Trigonal TiV3C2 from first principles

This crystal was modelled from TiTa3C2 (P3m1; itself made from Ta2C by substitution) by replacing Ta by V.

Method
Structure relaxed by r2SCAN in our DFT code. Relaxed separately: the hybrid HSE06 (our DFT code).

Computing times, on virtual CPUs of a shared AMD EPYC server
Method | k-points | One run
r2SCAN (our DFT code) | 14×14×4 | 38 s on 1 CPU
r2SCAN (VASP) | 14×14×4 | not given
r2SCAN (our DFT code, second run) | 14×14×4 | 26 s on 1 CPU
mBEEF (VASP) | 14×14×4 | not given
HSE06 (our DFT code) | 11×11×3 | 56 s on 2 CPUs
HISS (our DFT code) | 11×11×3 | 57 s on 2 CPUs
One run is the wall time to compute the 6-atom cell from scratch, at fixed geometry with those k-points, plus any analysis of its bands, orbitals and charges, which differs between methods.

The formation energy's elemental references include diamond-cubic C. The plasma energy is the unscreened one, from the bands' slopes on the Fermi surface, which was sampled on a fine grid of its own, and not on the k-mesh. It is not the plasmon's energy, which is shifted by transitions between bands. Among metals that have been measured, Drude fits to optical data mostly come within 10% of such values for simple and noble metals. They are up to about 40% lower for transition metals and their compounds, and lower still for strongly correlated ones. The mean over directions is a root mean square. The product ρλ of resistivity and mean free path follows from the Fermi surface alone, which was sampled on a fine grid of its own, and not on the k-mesh. It assumes one mean free path λ for all electrons, and gives neither ρ nor λ by itself. The smaller it is, the less resistivity a thin film's or wire's surfaces add. As a guide to real films it is rough: among metals that have been measured, fits to resistivity against thickness match it for some, and are larger for most, at times tenfold. The mean over directions is a harmonic one. HSE06 tends to make a metal's bands too wide and its moments too large, so a GGA is often nearer to measurement.

Structure
The crystal is trigonal (P3m1). Its primitive cell in extended XYZ format, in Å:
6
Lattice="2.9144 0 0 -1.4572 2.5239 0 0 0 9.1941" pbc="T T T"
C 0 0 9.099
C 0 0 4.637
Ti 0 1.683 1.18
V 1.457 0.841 3.499
V 0 1.683 5.767
V 1.457 0.841 7.997

Properties
Property | Method and value
Formation energy (eV/atom) | r2SCAN gives −0.613, HSE06 gives −0.645
Volume per atom (Å³) | r2SCAN gives 11.27, HSE06 gives 11.01
Drude plasma energy (mean over directions), in eV | r2SCAN gives 2.94
Resistivity times mean free path, ρλ (mean over directions), in 10⁻¹⁶ Ω m² | r2SCAN gives 13.2

It has no band gap in r2SCAN, and the states at the Fermi level are mainly V d. It has none in HSE06 or HISS either.

Stability
At 0 K, PBEsol in our DFT code finds it unstable, with imaginary vibration at the zone centre (down to 49i cm⁻¹).